Hexagonal Zr6CoAlSb from first principles

Zr6CoAlSb was modelled from Zr6CoAlSb (P-6; itself made from Zr6FeAl2 by substitution) by rearranging the Al and Sb atoms into a pattern of space group P-62c.

Structure relaxed by PBEsol in the program VASP. Relaxed separately: the machine-learned potential MACE-MPA-0.

Computing times, on virtual CPUs of a shared server
Method | k-points | One run
PBEsol (VASP) | 5×5×5 | 1.9 min on 8 CPUs
MACE-MPA-0 | n/a | under 1 s on 1 CPU
One run is the wall time to compute the 18-atom cell from scratch, at fixed geometry with those k-points, plus any analysis of its bands, orbitals and charges, which differs between methods.

The density of states is a broadened average over interpolated bands, and can be 20% or more from the value at the Fermi level itself. The properties listed below are for a state with no moment on Co. The k-mesh alone can make changes of about 3% in the density of states, so its trend here is hardly resolved.

The crystal is hexagonal (P-62c). Its primitive cell in POSCAR format:
Zr6CoAlSb
1.0
0 0 6.8226
7.8307 0 0
-3.9153 6.7816 0
Al Sb Co Zr
2 2 2 12
Direct
0.25 0 0
0.75 0.3333 0.6667
0.75 0 0
0.25 0.3333 0.6667
0 0.6667 0.3333
0.5 0.6667 0.3333
0 0.2653 0.3333
0.5 0.2653 0.3333
0 0.068 0.7347
0.5 0.068 0.7347
0 0.6667 0.932
0.5 0.6667 0.932
0.25 0.6696 0.5794
0.75 0.6637 0.5765
0.25 0.4206 0.0902
0.75 0.4235 0.0872
0.25 0.9098 0.3304
0.75 0.9128 0.3363

Property | Method and value
Formation energy (eV/atom) | PBEsol gives −0.480, MACE-MPA-0 gives −0.456
Volume per atom (Å³) | PBEsol gives 20.13, MACE-MPA-0 gives 20.57
Bulk modulus (GPa) | MACE-MPA-0 gives 108
Density of states within 0.4 eV of E_F (states/eV per atom) | PBEsol gives 0.98

It has no band gap in PBEsol, and the states at the Fermi level are mainly Zr d.

At 0 K, MACE-MPA-0 finds no imaginary vibration at the zone centre. In PBEsol another ordering, of space group P-62m, lies 5 meV/atom lower.